Relaxed structures: ZnCdSe2

Biaxial strain was applied to ZnCdSe2 in the (0001) plane. Positive strain is tensile. Indices refer to the conventional cell of the ordered crystal (P3m1). The atoms and the rest of the lattice relaxed, so that the only stress is the imposed one.

ZnCdSe2 (P3m1), relaxed in LDA+U (VASP):
{"group": "P3m1", "cell": {"a": 4.056, "c": 13.494}, "sites": [["Cd", "1a", 0, 0, 0.256], ["Cd", "1c", "2/3", "1/3", 0.9861], ["Se", "1a", 0, 0, 0.0645], ["Se", "1a", 0, 0, 0.5631], ["Se", "1c", "2/3", "1/3", 0.334], ["Se", "1c", "2/3", "1/3", 0.7936], ["Zn", "1a", 0, 0, 0.7405], ["Zn", "1c", "2/3", "1/3", 0.5104]]}

ZnCdSe2 (P3m1), +1.2% biaxial strain in the (0001) plane, relaxed in PBE (GPAW):
{"group": "P3m1", "cell": {"a": 4.249, "c": 13.772}, "sites": [["Cd", "1a", 0, 0, 0.2566], ["Cd", "1c", "2/3", "1/3", 0.9907], ["Se", "1a", 0, 0, 0.0631], ["Se", "1a", 0, 0, 0.5618], ["Se", "1c", "2/3", "1/3", 0.3282], ["Se", "1c", "2/3", "1/3", 0.7966], ["Zn", "1a", 0, 0, 0.7427], ["Zn", "1c", "2/3", "1/3", 0.5086]]}

ZnCdSe2 (P3m1), +2.4% biaxial strain in the (0001) plane, relaxed in PBE (GPAW):
{"group": "P3m1", "cell": {"a": 4.299, "c": 13.662}, "sites": [["Cd", "1a", 0, 0, 0.2576], ["Cd", "1c", "2/3", "1/3", 0.9921], ["Se", "1a", 0, 0, 0.0622], ["Se", "1a", 0, 0, 0.561], ["Se", "1c", "2/3", "1/3", 0.327], ["Se", "1c", "2/3", "1/3", 0.7961], ["Zn", "1a", 0, 0, 0.7434], ["Zn", "1c", "2/3", "1/3", 0.5089]]}

ZnCdSe2 (P3m1), +3.6% biaxial strain in the (0001) plane, relaxed in PBE (GPAW):
{"group": "P3m1", "cell": {"a": 4.349, "c": 13.553}, "sites": [["Cd", "1a", 0, 0, 0.2586], ["Cd", "1c", "2/3", "1/3", 0.9934], ["Se", "1a", 0, 0, 0.0614], ["Se", "1a", 0, 0, 0.5602], ["Se", "1c", "2/3", "1/3", 0.3258], ["Se", "1c", "2/3", "1/3", 0.7956], ["Zn", "1a", 0, 0, 0.744], ["Zn", "1c", "2/3", "1/3", 0.5092]]}

ZnCdSe2 (P3m1), +3.6% biaxial strain in the (0001) plane, relaxed in LDA+U (VASP):
{"group": "P3m1", "cell": {"a": 4.202, "c": 13.142}, "sites": [["Cd", "1a", 0, 0, 0.2596], ["Cd", "1c", "2/3", "1/3", 0.9907], ["Se", "1a", 0, 0, 0.0615], ["Se", "1a", 0, 0, 0.5603], ["Se", "1c", "2/3", "1/3", 0.3299], ["Se", "1c", "2/3", "1/3", 0.7918], ["Zn", "1a", 0, 0, 0.7427], ["Zn", "1c", "2/3", "1/3", 0.5118]]}

ZnCdSe2 (P3m1), +3.6% biaxial strain in the (0001) plane, other dimensions held, relaxed in PBE (GPAW):
{"group": "P3m1", "cell": {"a": 4.349, "c": 13.885}, "sites": [["Cd", "1a", 0, 0, 0.2575], ["Cd", "1c", "2/3", "1/3", 0.9924], ["Se", "1a", 0, 0, 0.0625], ["Se", "1a", 0, 0, 0.5614], ["Se", "1c", "2/3", "1/3", 0.3269], ["Se", "1c", "2/3", "1/3", 0.7969], ["Zn", "1a", 0, 0, 0.7428], ["Zn", "1c", "2/3", "1/3", 0.5079]]}
